Relaxed structures: Ir3RhCo6

In Ir3RhCo6, every Ir atom was replaced by Ru, Ag or Pt. Each began in the structure of Ir3RhCo6, and the atoms and the lattice relaxed within its symmetry.

Ag3RhCo6 (P3m1), spin-polarized, relaxed in HSE06 (doubtful):
{"group": "P3m1", "cell": {"a": 2.745, "c": 21.805}, "sites": [["Ag", "1c", "2/3", "1/3", 0.143], ["Ag", "1c", "2/3", "1/3", 0.3554], ["Ag", "1c", "2/3", "1/3", 0.7532], ["Co", "1b", "1/3", "2/3", 0.0354], ["Co", "1b", "1/3", "2/3", 0.2491], ["Co", "1b", "1/3", "2/3", 0.4625], ["Co", "1b", "1/3", "2/3", 0.8601], ["Co", "1c", "2/3", "1/3", 0.5496], ["Co", "1c", "2/3", "1/3", 0.9488], ["Rh", "1b", "1/3", "2/3", 0.6428]]}

Pt3RhCo6 (P3m1), spin-polarized, relaxed in HSE06:
{"group": "P3m1", "cell": {"a": 2.697, "c": 21.292}, "sites": [["Co", "1b", "1/3", "2/3", 0.0419], ["Co", "1b", "1/3", "2/3", 0.2491], ["Co", "1b", "1/3", "2/3", 0.456], ["Co", "1b", "1/3", "2/3", 0.8575], ["Co", "1c", "2/3", "1/3", 0.5465], ["Co", "1c", "2/3", "1/3", 0.9519], ["Pt", "1c", "2/3", "1/3", 0.1457], ["Pt", "1c", "2/3", "1/3", 0.3527], ["Pt", "1c", "2/3", "1/3", 0.7555], ["Rh", "1b", "1/3", "2/3", 0.6432]]}

Ag3RhCo6 (P3m1), held on the lattice of Ir3RhCo6, spin-polarized, relaxed in PBEsol:
{"group": "P3m1", "cell": {"a": 2.617, "c": 20.367}, "sites": [["Ag", "1c", "2/3", "1/3", 0.1435], ["Ag", "1c", "2/3", "1/3", 0.3532], ["Ag", "1c", "2/3", "1/3", 0.7566], ["Co", "1b", "1/3", "2/3", 0.038], ["Co", "1b", "1/3", "2/3", 0.2483], ["Co", "1b", "1/3", "2/3", 0.4589], ["Co", "1b", "1/3", "2/3", 0.8619], ["Co", "1c", "2/3", "1/3", 0.5467], ["Co", "1c", "2/3", "1/3", 0.9499], ["Rh", "1b", "1/3", "2/3", 0.643]]}

Ag3RhCo6 (P3m1), held on the lattice of Ir3RhCo6, spin-polarized, relaxed in HSE06 (doubtful):
{"group": "P3m1", "cell": {"a": 2.676, "c": 20.956}, "sites": [["Ag", "1c", "2/3", "1/3", 0.1431], ["Ag", "1c", "2/3", "1/3", 0.3544], ["Ag", "1c", "2/3", "1/3", 0.7548], ["Co", "1b", "1/3", "2/3", 0.0368], ["Co", "1b", "1/3", "2/3", 0.2487], ["Co", "1b", "1/3", "2/3", 0.4604], ["Co", "1b", "1/3", "2/3", 0.8606], ["Co", "1c", "2/3", "1/3", 0.548], ["Co", "1c", "2/3", "1/3", 0.9493], ["Rh", "1b", "1/3", "2/3", 0.6438]]}
